Relaxed structures: MgRh5

In MgRh5, every Rh atom was replaced by Co or Au. Each began in the structure of MgRh5, and the atoms and the lattice relaxed within its symmetry.

MgRh5 (P-62m), relaxed in PBEsol (our DFT code):
{"group": "P-62m", "cell": {"a": 4.694, "c": 4.365}, "sites": [["Mg", "1a", 0, 0, 0], ["Rh", "2c", "1/3", "2/3", 0], ["Rh", "3g", 0, 0.3435, 0.5]]}

MgRh5 (P-62m), relaxed in vdW-DF3-opt1 (Quantum ESPRESSO):
{"group": "P-62m", "cell": {"a": 4.712, "c": 4.382}, "sites": [["Mg", "1a", 0, 0, 0], ["Rh", "2c", "1/3", "2/3", 0], ["Rh", "3g", 0, 0.3416, 0.5]]}

MgRh5 (P-62m), relaxed in AM05 (VASP):
{"group": "P-62m", "cell": {"a": 4.682, "c": 4.356}, "sites": [["Mg", "1a", 0, 0, 0], ["Rh", "2c", "1/3", "2/3", 0], ["Rh", "3g", 0, 0.3452, 0.5]]}

MgCo5 (P-62m), spin-polarized, relaxed in AM05 (VASP):
{"group": "P-62m", "cell": {"a": 4.381, "c": 4.05}, "sites": [["Co", "2c", "1/3", "2/3", 0], ["Co", "3g", 0, 0.362, 0.5], ["Mg", "1a", 0, 0, 0]]}

MgCo5 (P-62m), spin-polarized, relaxed in HSE06 (our DFT code) (doubtful):
{"group": "P-62m", "cell": {"a": 4.6, "c": 4.207}, "sites": [["Co", "2c", "1/3", "2/3", 0], ["Co", "3g", 0, 0.3917, 0.5], ["Mg", "1a", 0, 0, 0]]}

MgAu5 (P-62m), relaxed in PBEsol (our DFT code):
{"group": "P-62m", "cell": {"a": 4.987, "c": 4.736}, "sites": [["Au", "2c", "1/3", "2/3", 0], ["Au", "3g", 0, 0.331, 0.5], ["Mg", "1a", 0, 0, 0]]}

MgAu5 (P-62m), relaxed in vdW-DF3-opt1 (Quantum ESPRESSO):
{"group": "P-62m", "cell": {"a": 5.011, "c": 4.758}, "sites": [["Au", "2c", "1/3", "2/3", 0], ["Au", "3g", 0, 0.3294, 0.5], ["Mg", "1a", 0, 0, 0]]}

MgAu5 (P-62m), relaxed in r2SCAN (our DFT code):
{"group": "P-62m", "cell": {"a": 5.029, "c": 4.78}, "sites": [["Au", "2c", "1/3", "2/3", 0], ["Au", "3g", 0, 0.3286, 0.5], ["Mg", "1a", 0, 0, 0]]}

MgAu5 (P-62m), relaxed in HSEsol (our DFT code):
{"group": "P-62m", "cell": {"a": 4.993, "c": 4.713}, "sites": [["Au", "2c", "1/3", "2/3", 0], ["Au", "3g", 0, 0.3307, 0.5], ["Mg", "1a", 0, 0, 0]]}

MgCo5 (P-62m), held on the lattice of MgRh5, spin-polarized, relaxed in PBEsol (our DFT code):
{"group": "P-62m", "cell": {"a": 4.694, "c": 4.365}, "sites": [["Co", "2c", "1/3", "2/3", 0], ["Co", "3g", 0, 0.4994, 0.5], ["Mg", "1a", 0, 0, 0]]}

MgCo5 (P-62m), held on the lattice of MgRh5, spin-polarized, relaxed in r2SCAN (our DFT code):
{"group": "P-62m", "cell": {"a": 4.718, "c": 4.381}, "sites": [["Co", "2c", "1/3", "2/3", 0], ["Co", "3g", 0, 0.5007, 0.5], ["Mg", "1a", 0, 0, 0]]}

MgCo5 (P-62m), held on the lattice of MgRh5, spin-polarized, relaxed in HSEsol (our DFT code):
{"group": "P-62m", "cell": {"a": 4.657, "c": 4.323}, "sites": [["Co", "2c", "1/3", "2/3", 0], ["Co", "3g", 0, 0.4994, 0.5], ["Mg", "1a", 0, 0, 0]]}
